Relaxed structures: Nb4CN3

Shear strain was applied to Nb4CN3 between [0001] and [1-100]. The strain is the decrease of the right angle between them, in hundredths of a radian. Indices refer to the conventional cell of the ordered crystal (R-3m). On the cubic axes of the simpler crystal in which C and N aren't told apart, [0001] is of the type <111> and [1-100] is of the type <211>. Only the atoms relaxed in the strained cells.

Nb4CN3 (R-3m), +1.5% shear strain between [0001] and [1-100], relaxed in PBEsol (Quantum ESPRESSO):
{"group": "C2/m", "cell": {"a": 5.39, "b": 3.112, "c": 10.291, "beta": 99.19}, "sites": [["C", "2d", 0, 0.5, 0.5], ["N", "2a", 0, 0, 0], ["N", "4i", 0.2482, 0.5, 0.2457], ["Nb", "4i", 0.1286, 0.5, 0.8809], ["Nb", "4i", 0.1292, 0, 0.3798]]}

Nb4CN3 (R-3m), +3% shear strain between [0001] and [1-100], relaxed in PBEsol (Quantum ESPRESSO):
{"group": "C2/m", "cell": {"a": 5.39, "b": 3.112, "c": 10.265, "beta": 98.36}, "sites": [["C", "2d", 0, 0.5, 0.5], ["N", "2a", 0, 0, 0], ["N", "4i", 0.2477, 0.5, 0.2456], ["Nb", "4i", 0.1308, 0.5, 0.8812], ["Nb", "4i", 0.1323, 0, 0.38]]}

Nb4CN3 (R-3m), +4.5% shear strain between [0001] and [1-100], relaxed in PBEsol (Quantum ESPRESSO):
{"group": "C2/m", "cell": {"a": 5.391, "b": 3.112, "c": 10.24, "beta": 97.52}, "sites": [["C", "2d", 0, 0.5, 0.5], ["N", "2a", 0, 0, 0], ["N", "4i", 0.2469, 0.5, 0.2455], ["Nb", "4i", 0.1334, 0.5, 0.8814], ["Nb", "4i", 0.1356, 0, 0.3803]]}
